Relaxed structures: LaRhSiN

Films of LaRhSiN with (100) faces were cut to different thicknesses. Each has the bulk's composition, and bare surfaces. Indices refer to the conventional cell of the ordered crystal (P4/nmm). The in-plane lattice was held at the bulk's, and all atoms relaxed.

LaRhSiN (P4/nmm), relaxed in PBEsol:
{"group": "P4/nmm", "origin": 2, "cell": {"a": 3.957, "c": 8.218}, "sites": [["La", "2c", 0.25, 0.25, 0.6594], ["N", "2c", 0.25, 0.25, 0.3672], ["Rh", "2a", 0.25, 0.75, 0], ["Si", "2c", 0.25, 0.25, 0.1535]]}

LaRhSiN (P4/nmm), relaxed in r2SCAN+SOC:
{"group": "P4/nmm", "origin": 2, "cell": {"a": 3.992, "c": 8.247}, "sites": [["La", "2c", 0.25, 0.25, 0.6599], ["N", "2c", 0.25, 0.25, 0.3653], ["Rh", "2a", 0.25, 0.75, 0], ["Si", "2c", 0.25, 0.25, 0.1523]]}

The (100) surface of LaRhSiN (P4/nmm), 4.0 Å film, relaxed in r2SCAN:
8
Lattice="3.9925 0 0 0 8.2477 0 0 0 14.9787" pbc="T T F"
Si 1.996 6.912 6.464
Rh 0 7.993 6.59
La 1.996 2.796 6.651
N 1.996 5.227 7.06
N 0 3.021 7.918
La 0 5.452 8.327
Rh 1.996 0.255 8.388
Si 0 1.335 8.515

The (100) surface of LaRhSiN (P4/nmm), 4.0 Å film, relaxed in PBEsol:
8
Lattice="3.9574 0 0 0 8.2183 0 0 0 14.9787" pbc="T T F"
Si 1.979 6.878 6.439
Rh 0 7.983 6.594
La 1.979 2.772 6.682
N 1.979 5.183 7.025
N 0 3.036 7.954
La 0 5.446 8.296
Rh 1.979 0.235 8.384
Si 0 1.34 8.54

The (100) surface of LaRhSiN (P4/nmm), 4.0 Å film, relaxed in r2SCAN+SOC:
8
Lattice="3.9922 0 0 0 8.2476 0 0 0 14.9787" pbc="T T F"
Si 1.996 6.912 6.463
Rh 0 7.994 6.591
La 1.996 2.796 6.652
N 1.996 5.226 7.059
N 0 3.021 7.92
La 0 5.452 8.326
Rh 1.996 0.253 8.388
Si 0 1.335 8.515

The (100) surface of LaRhSiN (P4/nmm), 5.9 Å film, relaxed in r2SCAN:
12
Lattice="3.9925 0 0 0 8.2477 0 0 0 16.9574" pbc="T T F"
Si 1.996 6.913 6.397
Rh 0 8.136 6.531
La 1.996 2.933 6.654
N 1.996 5.209 6.789
Rh 1.996 0.097 8.479
Si 0 1.22 8.479
N 0 3.011 8.479
La 0 5.54 8.479
N 1.996 5.209 10.169
La 1.996 2.933 10.304
Rh 0 8.136 10.426
Si 1.996 6.913 10.561

The (100) surface of LaRhSiN (P4/nmm), 5.9 Å film, relaxed in PBEsol:
12
Lattice="3.9574 0 0 0 8.2183 0 0 0 16.9574" pbc="T T F"
Si 1.979 6.886 6.425
Rh 0 8.121 6.536
La 1.979 2.911 6.686
N 1.979 5.179 6.8
Rh 1.979 0.086 8.479
Si 0 1.229 8.479
N 0 3.02 8.479
La 0 5.519 8.479
N 1.979 5.179 10.157
La 1.979 2.911 10.271
Rh 0 8.121 10.421
Si 1.979 6.886 10.533

The (100) surface of LaRhSiN (P4/nmm), 5.9 Å film, relaxed in r2SCAN+SOC:
12
Lattice="3.9922 0 0 0 8.2476 0 0 0 16.9574" pbc="T T F"
Si 1.996 6.912 6.396
Rh 0 8.136 6.531
La 1.996 2.932 6.654
N 1.996 5.209 6.789
Rh 1.996 0.097 8.479
Si 0 1.221 8.479
N 0 3.011 8.479
La 0 5.541 8.479
N 1.996 5.209 10.169
La 1.996 2.932 10.303
Rh 0 8.136 10.426
Si 1.996 6.912 10.562

The (100) surface of LaRhSiN (P4/nmm), 7.9 Å film, relaxed in r2SCAN:
16
Lattice="3.9925 0 0 0 8.2477 0 0 0 18.9361" pbc="T T F"
Si 1.996 6.821 6.387
Rh 0 7.991 6.513
La 1.996 2.844 6.696
N 1.996 5.147 6.953
N 0 2.955 8.227
Si 0 1.172 8.402
La 0 5.482 8.411
Rh 1.996 0.027 8.453
La 1.996 2.765 10.526
Si 1.996 7.076 10.534
Rh 0 8.221 10.483
N 1.996 5.293 10.709
N 0 3.1 11.983
La 0 5.403 12.24
Rh 1.996 0.257 12.423
Si 0 1.427 12.55

The (100) surface of LaRhSiN (P4/nmm), 7.9 Å film, relaxed in PBEsol:
16
Lattice="3.9574 0 0 0 8.2183 0 0 0 18.9361" pbc="T T F"
Si 1.979 6.802 6.417
Rh 0 7.989 6.527
La 1.979 2.831 6.729
N 1.979 5.122 6.971
N 0 2.97 8.245
Si 0 1.186 8.421
La 0 5.464 8.427
Rh 1.979 0.023 8.458
La 1.979 2.754 10.509
Si 1.979 7.032 10.515
Rh 0 8.195 10.478
N 1.979 5.248 10.691
N 0 3.097 11.965
La 0 5.387 12.207
Rh 1.979 0.23 12.409
Si 0 1.417 12.519

The (100) surface of LaRhSiN (P4/nmm), 7.9 Å film, relaxed in r2SCAN+SOC:
16
Lattice="3.9922 0 0 0 8.2476 0 0 0 18.9361" pbc="T T F"
Si 1.996 6.821 6.386
Rh 0 7.993 6.513
La 1.996 2.844 6.697
N 1.996 5.147 6.951
N 0 2.955 8.228
Si 0 1.173 8.402
La 0 5.483 8.409
Rh 1.996 0.027 8.453
La 1.996 2.765 10.527
Si 1.996 7.075 10.534
Rh 0 8.221 10.483
N 1.996 5.292 10.708
N 0 3.1 11.985
La 0 5.404 12.239
Rh 1.996 0.255 12.423
Si 0 1.426 12.55
